Relaxed structures: Cu2HgSnS4

In Cu2HgSnS4, every Sn atom was replaced by Ti or Pb. Each began in the structure of Cu2HgSnS4, and the atoms and the lattice relaxed within its symmetry.

Cu2HgSnS4 (I-42m), relaxed in rVV10 (VASP):
{"group": "I-42m", "cell": {"a": 5.676, "c": 11.103}, "sites": [["Cu", "4d", 0, 0.5, 0.25], ["Hg", "2a", 0, 0, 0], ["S", "8i", 0.24, 0.24, 0.6426], ["Sn", "2b", 0, 0, 0.5]]}

Cu2HgSnS4 (I-42m), relaxed in mBEEF (VASP):
{"group": "I-42m", "cell": {"a": 5.615, "c": 10.962}, "sites": [["Cu", "4d", 0, 0.5, 0.25], ["Hg", "2a", 0, 0, 0], ["S", "8i", 0.2399, 0.2399, 0.6397], ["Sn", "2b", 0, 0, 0.5]]}

Cu2HgSnS4 (I-42m), relaxed in B1WC (VASP):
{"group": "I-42m", "cell": {"a": 5.541, "c": 10.833}, "sites": [["Cu", "4d", 0, 0.5, 0.25], ["Hg", "2a", 0, 0, 0], ["S", "8i", 0.24, 0.24, 0.6398], ["Sn", "2b", 0, 0, 0.5]]}

Cu2HgTiS4 (I-42m), relaxed in rVV10 (VASP):
{"group": "I-42m", "cell": {"a": 5.566, "c": 10.83}, "sites": [["Cu", "4d", 0, 0.5, 0.25], ["Hg", "2a", 0, 0, 0], ["S", "8i", 0.2265, 0.2265, 0.6358], ["Ti", "2b", 0, 0, 0.5]]}

Cu2HgTiS4 (I-42m), relaxed in mBEEF (VASP):
{"group": "I-42m", "cell": {"a": 5.5, "c": 10.784}, "sites": [["Cu", "4d", 0, 0.5, 0.25], ["Hg", "2a", 0, 0, 0], ["S", "8i", 0.2286, 0.2286, 0.6338], ["Ti", "2b", 0, 0, 0.5]]}

Cu2HgTiS4 (I-42m), relaxed in B1WC (VASP):
{"group": "I-42m", "cell": {"a": 5.435, "c": 10.611}, "sites": [["Cu", "4d", 0, 0.5, 0.25], ["Hg", "2a", 0, 0, 0], ["S", "8i", 0.2289, 0.2289, 0.6348], ["Ti", "2b", 0, 0, 0.5]]}

Cu2HgPbS4 (I-42m), relaxed in rVV10 (VASP):
{"group": "I-42m", "cell": {"a": 5.712, "c": 11.425}, "sites": [["Cu", "4d", 0, 0.5, 0.25], ["Hg", "2a", 0, 0, 0], ["Pb", "2b", 0, 0, 0.5], ["S", "8i", 0.2458, 0.2458, 0.1491]]}

Cu2HgPbS4 (I-42m), relaxed in mBEEF (VASP):
{"group": "I-42m", "cell": {"a": 5.635, "c": 11.295}, "sites": [["Cu", "4d", 0, 0.5, 0.25], ["Hg", "2a", 0, 0, 0], ["Pb", "2b", 0, 0, 0.5], ["S", "8i", 0.2484, 0.2484, 0.1451]]}
